Relaxed structures: Ge2N2O

Biaxial strain was applied to Ge2N2O in the (010) plane. Positive strain is tensile. The atoms and the rest of the lattice relaxed, so that the only stress is the imposed one.

Ge2N2O (Cmc21), -1% biaxial strain in the (010) plane, relaxed in PBE (GPAW):
{"group": "Cm", "cell": {"a": 5.872, "b": 9.365, "c": 5.141, "beta": 90.0}, "sites": [["Ge", "4b", 0.1551, 0.1744, 0.6175], ["Ge", "4b", 0.3449, 0.3256, 0.1175], ["N", "4b", 0.1302, 0.2039, 0.2639], ["N", "4b", 0.3699, 0.296, 0.7639], ["O", "2a", 0.2493, 0.5, 0.2091], ["O", "2a", 0.2506, 0, 0.7094]]}

Ge2N2O (Cmc21), -2% biaxial strain in the (010) plane, relaxed in PBE (GPAW):
{"group": "Cmc2_1", "cell": {"a": 9.27, "b": 5.896, "c": 5.089}, "sites": [["Ge", "8b", 0.1743, 0.3447, 0.1177], ["N", "8b", 0.2016, 0.3691, 0.7609], ["O", "4a", 0, 0.246, 0.2149]]}

Ge2N2O (Cmc21), -3% biaxial strain in the (010) plane, relaxed in PBE (GPAW):
{"group": "Cm", "cell": {"a": 5.921, "b": 9.176, "c": 5.037, "beta": 90.02}, "sites": [["Ge", "4b", 0.1554, 0.1743, 0.382], ["Ge", "4b", 0.3446, 0.3257, 0.882], ["N", "4b", 0.1315, 0.1991, 0.7421], ["N", "4b", 0.3684, 0.3009, 0.2421], ["O", "2a", 0.2428, 0.5, 0.7793], ["O", "2a", 0.2575, 0, 0.2803]]}

Ge2N2O (Cmc21), -3% biaxial strain in the (010) plane, other dimensions held, relaxed in PBE (GPAW):
{"group": "Cmc2_1", "cell": {"a": 9.176, "b": 5.85, "c": 5.037}, "sites": [["Ge", "8b", 0.1732, 0.3425, 0.1181], ["N", "8b", 0.1967, 0.3673, 0.7577], ["O", "4a", 0, 0.2353, 0.2203]]}
